Relaxed structures: HfZr2MoN4

In HfZr2MoN4, every Mo atom was replaced by V, Nb or Ta. Each began in the structure of HfZr2MoN4, and the atoms and the lattice relaxed within its symmetry.

HfZr2MoN4 (P3m1), relaxed in LDA (GPAW):
{"group": "P3m1", "cell": {"a": 3.044, "c": 10.835}, "sites": [["Hf", "1c", "2/3", "1/3", 0.6251], ["Mo", "1a", 0, 0, 0.8755], ["N", "1b", "1/3", "2/3", 0.2496], ["N", "1b", "1/3", "2/3", 0.5031], ["N", "1b", "1/3", "2/3", 0.7563], ["N", "1b", "1/3", "2/3", 0.99], ["Zr", "1a", 0, 0, 0.3757], ["Zr", "1c", "2/3", "1/3", 0.1247]]}

HfZr2MoN4 (P3m1), relaxed in N12 (VASP):
{"group": "P3m1", "cell": {"a": 3.063, "c": 10.873}, "sites": [["Hf", "1c", "2/3", "1/3", 0.625], ["Mo", "1a", 0, 0, 0.8755], ["N", "1b", "1/3", "2/3", 0.2499], ["N", "1b", "1/3", "2/3", 0.5044], ["N", "1b", "1/3", "2/3", 0.7547], ["N", "1b", "1/3", "2/3", 0.9897], ["Zr", "1a", 0, 0, 0.3762], ["Zr", "1c", "2/3", "1/3", 0.1246]]}

HfZr2MoN4 (P3m1), relaxed in rev-vdW-DF2 (CP2K):
{"group": "P3m1", "cell": {"a": 3.086, "c": 11.011}, "sites": [["Hf", "1c", "2/3", "1/3", 0.6249], ["Mo", "1a", 0, 0, 0.8758], ["N", "1b", "1/3", "2/3", 0.2505], ["N", "1b", "1/3", "2/3", 0.5049], ["N", "1b", "1/3", "2/3", 0.7531], ["N", "1b", "1/3", "2/3", 0.9895], ["Zr", "1a", 0, 0, 0.3764], ["Zr", "1c", "2/3", "1/3", 0.1249]]}

HfZr2VN4 (P3m1), relaxed in PBEsol (our DFT code):
{"group": "P3m1", "cell": {"a": 3.058, "c": 10.723}, "sites": [["Hf", "1c", "2/3", "1/3", 0.6316], ["N", "1b", "1/3", "2/3", 0.2471], ["N", "1b", "1/3", "2/3", 0.5062], ["N", "1b", "1/3", "2/3", 0.7612], ["N", "1b", "1/3", "2/3", 0.9854], ["V", "1a", 0, 0, 0.8745], ["Zr", "1a", 0, 0, 0.3757], ["Zr", "1c", "2/3", "1/3", 0.1184]]}

HfZr2VN4 (P3m1), relaxed in N12 (VASP):
{"group": "P3m1", "cell": {"a": 3.05, "c": 10.669}, "sites": [["Hf", "1c", "2/3", "1/3", 0.6318], ["N", "1b", "1/3", "2/3", 0.2473], ["N", "1b", "1/3", "2/3", 0.5069], ["N", "1b", "1/3", "2/3", 0.7599], ["N", "1b", "1/3", "2/3", 0.9858], ["V", "1a", 0, 0, 0.874], ["Zr", "1a", 0, 0, 0.3762], ["Zr", "1c", "2/3", "1/3", 0.118]]}

HfZr2VN4 (P3m1), relaxed in r2SCAN+SOC (our DFT code):
{"group": "P3m1", "cell": {"a": 3.079, "c": 10.808}, "sites": [["Hf", "1c", "2/3", "1/3", 0.6313], ["N", "1b", "1/3", "2/3", 0.2477], ["N", "1b", "1/3", "2/3", 0.5064], ["N", "1b", "1/3", "2/3", 0.7597], ["N", "1b", "1/3", "2/3", 0.9859], ["V", "1a", 0, 0, 0.8744], ["Zr", "1a", 0, 0, 0.376], ["Zr", "1c", "2/3", "1/3", 0.1185]]}

HfZr2VN4 (P3m1), relaxed in HSE06 (our DFT code):
{"group": "P3m1", "cell": {"a": 3.068, "c": 10.739}, "sites": [["Hf", "1c", "2/3", "1/3", 0.6312], ["N", "1b", "1/3", "2/3", 0.2481], ["N", "1b", "1/3", "2/3", 0.505], ["N", "1b", "1/3", "2/3", 0.7604], ["N", "1b", "1/3", "2/3", 0.9863], ["V", "1a", 0, 0, 0.8748], ["Zr", "1a", 0, 0, 0.3757], ["Zr", "1c", "2/3", "1/3", 0.1185]]}

HfZr2NbN4 (P3m1), relaxed in PBEsol (our DFT code):
{"group": "P3m1", "cell": {"a": 3.097, "c": 10.911}, "sites": [["Hf", "1c", "2/3", "1/3", 0.6244], ["N", "1b", "1/3", "2/3", 0.25], ["N", "1b", "1/3", "2/3", 0.5036], ["N", "1b", "1/3", "2/3", 0.7538], ["N", "1b", "1/3", "2/3", 0.9928], ["Nb", "1a", 0, 0, 0.8743], ["Zr", "1a", 0, 0, 0.3757], ["Zr", "1c", "2/3", "1/3", 0.1253]]}

HfZr2NbN4 (P3m1), relaxed in N12 (VASP):
{"group": "P3m1", "cell": {"a": 3.086, "c": 10.863}, "sites": [["Hf", "1c", "2/3", "1/3", 0.6243], ["N", "1b", "1/3", "2/3", 0.2502], ["N", "1b", "1/3", "2/3", 0.5044], ["N", "1b", "1/3", "2/3", 0.7532], ["N", "1b", "1/3", "2/3", 0.9927], ["Nb", "1a", 0, 0, 0.8738], ["Zr", "1a", 0, 0, 0.3761], ["Zr", "1c", "2/3", "1/3", 0.1252]]}

HfZr2NbN4 (P3m1), relaxed in r2SCAN+SOC (our DFT code):
{"group": "P3m1", "cell": {"a": 3.116, "c": 11.006}, "sites": [["Hf", "1c", "2/3", "1/3", 0.624], ["N", "1b", "1/3", "2/3", 0.2506], ["N", "1b", "1/3", "2/3", 0.5041], ["N", "1b", "1/3", "2/3", 0.7528], ["N", "1b", "1/3", "2/3", 0.9929], ["Nb", "1a", 0, 0, 0.874], ["Zr", "1a", 0, 0, 0.376], ["Zr", "1c", "2/3", "1/3", 0.1256]]}

HfZr2NbN4 (P3m1), relaxed in HSE06 (our DFT code):
{"group": "P3m1", "cell": {"a": 3.103, "c": 10.95}, "sites": [["Hf", "1c", "2/3", "1/3", 0.624], ["N", "1b", "1/3", "2/3", 0.2512], ["N", "1b", "1/3", "2/3", 0.5028], ["N", "1b", "1/3", "2/3", 0.7532], ["N", "1b", "1/3", "2/3", 0.9932], ["Nb", "1a", 0, 0, 0.8744], ["Zr", "1a", 0, 0, 0.3757], ["Zr", "1c", "2/3", "1/3", 0.1255]]}

HfZr2TaN4 (P3m1), relaxed in LDA (GPAW):
{"group": "P3m1", "cell": {"a": 3.067, "c": 10.828}, "sites": [["Hf", "1c", "2/3", "1/3", 0.6242], ["N", "1b", "1/3", "2/3", 0.2496], ["N", "1b", "1/3", "2/3", 0.5034], ["N", "1b", "1/3", "2/3", 0.7549], ["N", "1b", "1/3", "2/3", 0.9923], ["Ta", "1a", 0, 0, 0.8744], ["Zr", "1a", 0, 0, 0.3756], ["Zr", "1c", "2/3", "1/3", 0.1256]]}

HfZr2TaN4 (P3m1), relaxed in N12 (VASP):
{"group": "P3m1", "cell": {"a": 3.082, "c": 10.868}, "sites": [["Hf", "1c", "2/3", "1/3", 0.6243], ["N", "1b", "1/3", "2/3", 0.2496], ["N", "1b", "1/3", "2/3", 0.5051], ["N", "1b", "1/3", "2/3", 0.7544], ["N", "1b", "1/3", "2/3", 0.9914], ["Ta", "1a", 0, 0, 0.8738], ["Zr", "1a", 0, 0, 0.3761], ["Zr", "1c", "2/3", "1/3", 0.1253]]}

HfZr2TaN4 (P3m1), relaxed in r2SCAN+SOC (our DFT code):
{"group": "P3m1", "cell": {"a": 3.11, "c": 11.006}, "sites": [["Hf", "1c", "2/3", "1/3", 0.6241], ["N", "1b", "1/3", "2/3", 0.2502], ["N", "1b", "1/3", "2/3", 0.5047], ["N", "1b", "1/3", "2/3", 0.7542], ["N", "1b", "1/3", "2/3", 0.9913], ["Ta", "1a", 0, 0, 0.874], ["Zr", "1a", 0, 0, 0.376], ["Zr", "1c", "2/3", "1/3", 0.1256]]}

HfZr2TaN4 (P3m1), relaxed in HSE06 (our DFT code):
{"group": "P3m1", "cell": {"a": 3.102, "c": 10.951}, "sites": [["Hf", "1c", "2/3", "1/3", 0.6237], ["N", "1b", "1/3", "2/3", 0.2507], ["N", "1b", "1/3", "2/3", 0.5036], ["N", "1b", "1/3", "2/3", 0.7541], ["N", "1b", "1/3", "2/3", 0.9921], ["Ta", "1a", 0, 0, 0.8743], ["Zr", "1a", 0, 0, 0.3756], ["Zr", "1c", "2/3", "1/3", 0.1259]]}

HfZr2TaN4 (P3m1), relaxed in rev-vdW-DF2 (CP2K):
{"group": "P3m1", "cell": {"a": 3.102, "c": 11.0}, "sites": [["Hf", "1c", "2/3", "1/3", 0.6244], ["N", "1b", "1/3", "2/3", 0.2501], ["N", "1b", "1/3", "2/3", 0.5059], ["N", "1b", "1/3", "2/3", 0.7541], ["N", "1b", "1/3", "2/3", 0.9904], ["Ta", "1a", 0, 0, 0.8738], ["Zr", "1a", 0, 0, 0.3761], ["Zr", "1c", "2/3", "1/3", 0.1252]]}
